Relaxed structures: BaZrO3

In BaZrO3, a fraction x of the Zr atoms was replaced by Pb. Every composition used one cell of 10 atoms with 2 of these sites, and the atoms and the lattice relaxed.

Ba2ZrPbO6 (Fm-3m), relaxed in LDA (VASP):
{"group": "Fm-3m", "cell": {"a": 8.381}, "sites": [["Ba", "8c", 0.25, 0.25, 0.25], ["O", "24e", 0, 0, 0.2547], ["Pb", "4a", 0, 0, 0], ["Zr", "4b", 0, 0, 0.5]]}

Ba2ZrPbO6 (Fm-3m), relaxed in TM (VASP):
{"group": "Fm-3m", "cell": {"a": 8.496}, "sites": [["Ba", "8c", 0.25, 0.25, 0.25], ["O", "24e", 0, 0, 0.2548], ["Pb", "4a", 0, 0, 0], ["Zr", "4b", 0, 0, 0.5]]}

Ba2ZrPbO6 (Fm-3m), relaxed in r2SCAN+rVV10 (our DFT code):
{"group": "Fm-3m", "cell": {"a": 8.455}, "sites": [["Ba", "8c", 0.25, 0.25, 0.25], ["O", "24e", 0, 0, 0.2543], ["Pb", "4a", 0, 0, 0], ["Zr", "4b", 0, 0, 0.5]]}

BaPbO3 (Pm-3m), relaxed in r2SCAN (our DFT code):
{"group": "Pm-3m", "cell": {"a": 4.291}, "sites": [["Ba", "1a", 0, 0, 0], ["O", "3c", 0, 0.5, 0.5], ["Pb", "1b", 0.5, 0.5, 0.5]]}

BaPbO3 (Pm-3m), relaxed in LDA (VASP):
{"group": "Pm-3m", "cell": {"a": 4.244}, "sites": [["Ba", "1a", 0, 0, 0], ["O", "3c", 0, 0.5, 0.5], ["Pb", "1b", 0.5, 0.5, 0.5]]}

BaPbO3 (Pm-3m), relaxed in TM (VASP):
{"group": "Pm-3m", "cell": {"a": 4.308}, "sites": [["Ba", "1a", 0, 0, 0], ["O", "3c", 0, 0.5, 0.5], ["Pb", "1b", 0.5, 0.5, 0.5]]}
